Relaxed structures: Y3ZnN

In Y3ZnN, one Zn atom in 8 was replaced by Cu or Ga. All runs used one cell of 40 atoms, in which the atoms and the lattice relaxed.

Y3ZnN (Pnma), relaxed in PBEsol:
{"group": "Pnma", "cell": {"a": 6.689, "b": 9.352, "c": 6.593}, "sites": [["N", "4a", 0, 0, 0], ["Y", "4c", 0.0012, 0.25, 0.9175], ["Y", "8d", 0.2479, 0.0415, 0.2522], ["Zn", "4c", 0.0024, 0.75, 0.5118]]}

Y3ZnN (Pnma), relaxed in r2SCAN:
{"group": "Pnma", "cell": {"a": 6.752, "b": 9.468, "c": 6.651}, "sites": [["N", "4a", 0, 0, 0], ["Y", "4c", 0.0011, 0.25, 0.918], ["Y", "8d", 0.2477, 0.0412, 0.2524], ["Zn", "4c", 0.0025, 0.75, 0.5117]]}

Y3ZnN (Pnma), relaxed in HISS:
{"group": "Pnma", "cell": {"a": 6.744, "b": 9.47, "c": 6.657}, "sites": [["N", "4a", 0, 0, 0], ["Y", "4c", 0.0002, 0.25, 0.9224], ["Y", "8d", 0.2496, 0.0389, 0.2504], ["Zn", "4c", 0.0004, 0.75, 0.5098]]}

Y3ZnN (Pnma), relaxed in HSE06:
{"group": "Pnma", "cell": {"a": 6.754, "b": 9.474, "c": 6.663}, "sites": [["N", "4a", 0, 0, 0], ["Y", "4c", 0.0003, 0.25, 0.9217], ["Y", "8d", 0.2494, 0.0392, 0.2506], ["Zn", "4c", 0.0006, 0.75, 0.5102]]}

Cu substituting for Zn in Y3ZnN (Pnma), 1 in 8, relaxed in PBEsol:
40
Lattice="-6.6877 0 -6.5833 6.6886 0 -6.5842 -0.0004 -9.3394 6.5838" pbc="T T T"
Zn 0.033 -2.335 -9.962
Y -0.018 -2.335 -7.142
N 0.003 -4.67 -6.581
N -6.685 0 -6.581
N -0.003 0 -6.581
Zn -3.311 -2.322 -6.499
Zn 3.377 -2.348 -6.5
Y 0.013 -7.005 -6.022
Y -4.989 -4.262 -4.966
Y 1.698 -4.281 -4.959
Y -4.991 -0.389 -4.959
Y 1.699 -0.408 -4.967
Y -1.644 -4.265 -4.909
Y 5.046 -4.284 -4.902
Y -1.642 -0.386 -4.902
Y 5.044 -0.404 -4.91
Y -3.332 -7.005 -3.935
Y 3.357 -7.005 -3.848
Zn 0.032 -2.335 -3.378
N 3.345 -9.336 -3.285
N -3.344 -4.669 -3.301
N 3.345 -4.673 -3.285
N 3.344 -0.001 -3.301
Zn -0.026 -7.005 -3.21
Y -3.356 -2.33 -2.737
Y 3.332 -2.339 -2.737
Y -5.045 -8.936 -1.683
Y -5.045 -5.073 -1.683
Y -1.697 -8.931 -1.627
Y 1.669 -8.91 -1.643
Y 4.964 -8.905 -1.584
Y -1.697 -5.078 -1.627
Y 1.669 -5.1 -1.643
Y 4.964 -5.104 -1.584
Y -0.018 -2.335 -0.559
Zn -3.378 -7.005 -0.079
Cu 3.305 -7.005 -0.12
N -0.004 -4.669 0.003
Y 0.029 -7.005 0.561
Zn -0.036 -7.005 3.374

Cu substituting for Zn in Y3ZnN (Pnma), 1 in 8, relaxed in r2SCAN:
40
Lattice="-6.7529 0 -6.6238 6.7534 0 -6.6243 -0.0002 -9.4722 6.6241" pbc="T T T"
Zn 0.124 -2.368 -10.029
Y -0.062 -2.369 -7.181
N 0.004 -4.737 -6.622
N -6.75 0.001 -6.622
N -0.004 -0.002 -6.622
Zn -3.252 -2.355 -6.533
Zn 3.501 -2.381 -6.533
Y 0.06 -7.104 -6.063
Y -4.954 -4.329 -5.084
Y 1.795 -4.346 -5.073
Y -4.958 -0.39 -5.073
Y 1.799 -0.407 -5.084
Y -1.579 -4.336 -4.855
Y 5.174 -0.4 -4.855
Y 5.177 -4.354 -4.847
Y -1.576 -0.382 -4.847
Y -3.329 -7.104 -3.957
Y 3.427 -7.104 -3.865
Zn 0.124 -2.369 -3.405
N 3.378 -9.469 -3.307
N -3.376 -4.733 -3.32
N 3.378 -4.74 -3.307
N 3.377 -0.003 -3.32
Zn -0.119 -7.104 -3.225
Y -3.425 -2.363 -2.758
Y 3.328 -2.373 -2.758
Y -5.174 -9.072 -1.776
Y -5.174 -5.136 -1.776
Y 1.602 -9.046 -1.742
Y 1.602 -5.162 -1.742
Y -1.794 -9.061 -1.554
Y -1.794 -5.148 -1.554
Y 4.928 -9.032 -1.506
Y 4.928 -5.176 -1.506
Y -0.063 -2.367 -0.557
Zn -3.501 -7.104 -0.084
Cu 3.227 -7.104 -0.122
N -0.005 -4.734 0.002
Y 0.085 -7.104 0.556
Zn -0.124 -7.104 3.4

Ga substituting for Zn in Y3ZnN (Pnma), 1 in 8, relaxed in PBEsol:
40
Lattice="-6.6863 0 -6.5994 6.6857 0 -6.5988 0.0003 -9.3531 6.5991" pbc="T T T"
Zn 0.011 -2.339 -9.97
Y -0.005 -2.338 -7.128
N -0.007 -4.678 -6.6
Zn -3.332 -2.344 -6.526
Zn 3.354 -2.332 -6.526
Y 0.004 -7.015 -6.075
Y -5.003 -4.304 -4.96
Y 1.681 -4.294 -4.963
Y -5.005 -0.382 -4.964
Y 1.683 -0.373 -4.959
Y -1.663 -4.302 -4.938
Y 5.025 -4.294 -4.942
Y -1.661 -0.383 -4.942
Y 5.023 -0.375 -4.938
Y -3.337 -7.015 -3.774
Y 3.349 -7.015 -3.831
Zn 0.011 -2.338 -3.371
N -3.343 -9.35 -3.297
N -3.343 -4.679 -3.297
N 3.343 -4.678 -3.301
Zn -0.016 -7.015 -3.229
Y -3.349 -2.339 -2.768
Y 3.337 -2.338 -2.767
Y -5.026 -8.982 -1.656
Y 1.65 -8.992 -1.676
Y 5.016 -8.993 -1.655
Y -5.026 -5.048 -1.656
Y 1.65 -5.038 -1.676
Y 5.016 -5.037 -1.655
Y -1.681 -8.983 -1.634
Y -1.681 -5.047 -1.634
Y -0.005 -2.338 -0.529
Zn -3.355 -7.015 -0.074
Ga 3.332 -7.015 -0.061
N 0.007 -9.352 -0.002
N 6.679 -9.352 -0.001
N 0.007 -4.678 -0.002
Y 0.006 -7.015 0.524
N -3.343 -9.352 3.297
Zn -0.007 -7.015 3.37

Ga substituting for Zn in Y3ZnN (Pnma), 1 in 8, relaxed in r2SCAN:
40
Lattice="-6.7496 0 -6.6607 6.7486 0 -6.6597 0.0005 -9.4651 6.6602" pbc="T T T"
Zn 0.014 -2.367 -10.064
Y -0.006 -2.366 -7.191
N -0.009 -4.735 -6.661
Zn -3.36 -2.373 -6.584
Zn 3.389 -2.359 -6.583
Y 0.008 -7.099 -6.133
Y -5.048 -4.355 -5.008
Y -1.674 -4.352 -4.978
Y 1.7 -4.346 -5.013
Y 5.076 -4.345 -4.984
Y -5.049 -0.387 -5.013
Y -1.673 -0.388 -4.984
Y 1.701 -0.378 -5.008
Y 5.075 -0.38 -4.978
Y 3.382 -7.099 -3.87
Y -3.366 -7.099 -3.803
Zn 0.015 -2.366 -3.404
N -3.375 -9.461 -3.329
N 3.374 -9.461 -3.331
Zn -0.021 -7.099 -3.257
N -3.375 -4.736 -3.329
N 3.374 -4.736 -3.331
Y -3.383 -2.367 -2.795
Y 3.366 -2.366 -2.795
Y -5.077 -9.09 -1.675
Y 1.66 -9.1 -1.696
Y 5.061 -9.101 -1.668
Y -5.077 -5.108 -1.675
Y 1.66 -5.098 -1.696
Y 5.061 -5.097 -1.668
Y -1.701 -9.091 -1.646
Y -1.701 -5.106 -1.646
Y -0.006 -2.366 -0.531
Zn -3.39 -7.099 -0.081
Ga 3.36 -7.099 -0.064
N 0.008 -9.463 -0.001
N 6.741 -9.463 0
N 0.008 -4.735 -0.001
Y 0.004 -7.099 0.526
Zn -0.01 -7.099 3.403

Ga substituting for Zn in Y3ZnN (Pnma), 1 in 8, relaxed in HISS:
40
Lattice="-6.7416 0 -6.6671 6.741 0 -6.6665 0.0003 -9.4594 6.6668" pbc="T T T"
Zn 0.003 -2.365 -10.063
Y 0.003 -2.365 -7.168
N -0.01 -4.733 -6.668
Zn -3.371 -2.372 -6.601
Zn 3.37 -2.358 -6.601
Y -0.001 -7.095 -6.17
Y -5.054 -4.376 -5.001
Y -1.684 -4.37 -4.997
Y 1.686 -4.367 -5.004
Y 5.059 -4.362 -5
Y -5.056 -0.363 -5.004
Y -1.682 -0.368 -5
Y 1.687 -0.353 -5
Y 5.057 -0.359 -4.997
Y -3.365 -7.095 -3.779
Y 3.374 -7.095 -3.844
Zn 0.004 -2.365 -3.396
N -3.371 -9.455 -3.333
N 3.371 -9.454 -3.332
Zn -0.006 -7.095 -3.271
N -3.371 -4.734 -3.333
N 3.371 -4.735 -3.332
Y -3.375 -2.366 -2.829
Y 3.366 -2.364 -2.829
Y -5.059 -9.103 -1.664
Y -1.686 -9.109 -1.66
Y 1.672 -9.114 -1.684
Y 5.065 -9.116 -1.68
Y -5.059 -5.086 -1.664
Y -1.686 -5.08 -1.66
Y 1.672 -5.075 -1.684
Y 5.065 -5.073 -1.68
Y 0.003 -2.364 -0.501
Zn -3.371 -7.095 -0.07
Ga 3.368 -7.095 -0.055
N 0.009 -9.457 -0.001
N 6.732 -9.456 -0.001
N 0.009 -4.732 -0.001
Y -0.005 -7.095 0.495
Zn 0.001 -7.095 3.394

Ga substituting for Zn in Y3ZnN (Pnma), 1 in 8, relaxed in HSE06:
40
Lattice="-6.7518 0 -6.6718 6.7513 0 -6.6713 0.0003 -9.4669 6.6716" pbc="T T T"
Zn 0.004 -2.367 -10.073
Y 0.001 -2.367 -7.177
N -0.009 -4.737 -6.673
Zn -3.375 -2.374 -6.603
Zn 3.377 -2.36 -6.603
Y 0.001 -7.1 -6.172
Y -5.06 -4.378 -5.006
Y -1.686 -4.374 -5
Y 1.689 -4.368 -5.009
Y 5.067 -4.365 -5.003
Y -5.062 -0.365 -5.009
Y -1.684 -0.369 -5.003
Y 1.692 -0.355 -5.005
Y 5.065 -0.359 -5
Y -3.371 -7.1 -3.786
Y 3.379 -7.1 -3.849
Zn 0.004 -2.367 -3.401
N -3.376 -9.462 -3.335
N 3.376 -9.463 -3.335
Zn -0.007 -7.1 -3.272
N -3.376 -4.738 -3.335
N 3.376 -4.738 -3.335
Y -3.38 -2.368 -2.827
Y 3.372 -2.366 -2.827
Y -5.067 -9.11 -1.666
Y -1.69 -9.113 -1.661
Y 1.674 -9.12 -1.686
Y 5.072 -9.121 -1.68
Y -5.067 -5.09 -1.666
Y -1.69 -5.087 -1.661
Y 1.674 -5.081 -1.686
Y 5.072 -5.079 -1.68
Y 0.002 -2.366 -0.505
Zn -3.377 -7.1 -0.071
Ga 3.373 -7.1 -0.057
N 0.008 -9.464 -0.001
N 6.743 -9.464 -0.001
N 0.008 -4.736 -0.001
Y -0.003 -7.1 0.499
Zn 0.001 -7.1 3.399
